Relaxed structures: ScCuO2

Shear strain was applied to ScCuO2 between [0001] and [11-20]. The strain is the decrease of the right angle between them, in hundredths of a radian. Only the atoms relaxed in the strained cells.

ScCuO2 (P63/mmc), +1.12% shear strain between [0001] and [11-20], relaxed in r2SCAN (VASP):
{"group": "C2/c", "cell": {"a": 3.225, "b": 5.586, "c": 11.394, "beta": 90.64}, "sites": [["Cu", "4e", 0, 0.3333, 0.75], ["O", "8f", 0.0034, 0.3333, 0.5895], ["Sc", "4a", 0, 0, 0]]}

ScCuO2 (P63/mmc), +1.12% shear strain between [0001] and [11-20], relaxed in PBEsol (VASP):
{"group": "C2/c", "cell": {"a": 3.208, "b": 5.555, "c": 11.32, "beta": 90.64}, "sites": [["Cu", "4e", 0, 0.3333, 0.75], ["O", "8f", 0.0035, 0.3333, 0.5895], ["Sc", "4a", 0, 0, 0]]}

ScCuO2 (P63/mmc), +2.25% shear strain between [0001] and [11-20], relaxed in r2SCAN (VASP):
{"group": "C2/c", "cell": {"a": 3.225, "b": 5.586, "c": 11.394, "beta": 91.29}, "sites": [["Cu", "4e", 0, 0.3334, 0.75], ["O", "8f", 0.0068, 0.3333, 0.5896], ["Sc", "4a", 0, 0, 0]]}

ScCuO2 (P63/mmc), +2.25% shear strain between [0001] and [11-20], relaxed in PBEsol (VASP):
{"group": "C2/c", "cell": {"a": 3.208, "b": 5.555, "c": 11.32, "beta": 91.29}, "sites": [["Cu", "4e", 0, 0.3333, 0.75], ["O", "8f", 0.007, 0.3333, 0.5895], ["Sc", "4a", 0, 0, 0]]}

ScCuO2 (P63/mmc), +3.38% shear strain between [0001] and [11-20], relaxed in r2SCAN (VASP):
{"group": "C2/c", "cell": {"a": 3.225, "b": 5.586, "c": 11.395, "beta": 91.94}, "sites": [["Cu", "4e", 0, 0.3334, 0.75], ["O", "8f", 0.0103, 0.3333, 0.5896], ["Sc", "4a", 0, 0, 0]]}

ScCuO2 (P63/mmc), +3.38% shear strain between [0001] and [11-20], relaxed in PBEsol (VASP):
{"group": "C2/c", "cell": {"a": 3.208, "b": 5.555, "c": 11.321, "beta": 91.94}, "sites": [["Cu", "4e", 0, 0.3333, 0.75], ["O", "8f", 0.0104, 0.3333, 0.5896], ["Sc", "4a", 0, 0, 0]]}

ScCuO2 (P63/mmc), +3.38% shear strain between [0001] and [11-20], relaxed in mBEEF (VASP):
{"group": "C2/c", "cell": {"a": 3.244, "b": 5.617, "c": 11.465, "beta": 91.94}, "sites": [["Cu", "4e", 0, 0.3333, 0.75], ["O", "8f", 0.0099, 0.3333, 0.5894], ["Sc", "4a", 0, 0, 0]]}
